Relaxed structures: Ga3PAs2

In Ga3PAs2, every P atom was replaced by N or Sb. Each began in the structure of Ga3PAs2, and the atoms and the lattice relaxed within its symmetry.

Ga3PAs2 (I-4m2), relaxed in PBE+D3 (CP2K):
{"group": "I-4m2", "cell": {"a": 3.993, "c": 16.899}, "sites": [["As", "4f", 0, 0.5, 0.0854], ["Ga", "2a", 0, 0, 0], ["Ga", "4e", 0, 0, 0.3292], ["P", "2d", 0, 0.5, 0.75]]}

Ga3NAs2 (I-4m2), relaxed in PBE+D3 (CP2K):
{"group": "I-4m2", "cell": {"a": 3.786, "c": 15.854}, "sites": [["As", "4f", 0, 0.5, 0.0943], ["Ga", "2a", 0, 0, 0], ["Ga", "4e", 0, 0, 0.3109], ["N", "2d", 0, 0.5, 0.75]]}

Ga3SbAs2 (I-4m2), relaxed in PBE+D3 (CP2K):
{"group": "I-4m2", "cell": {"a": 4.17, "c": 17.598}, "sites": [["As", "4f", 0, 0.5, 0.0792], ["Ga", "2a", 0, 0, 0], ["Ga", "4e", 0, 0, 0.3414], ["Sb", "2d", 0, 0.5, 0.75]]}
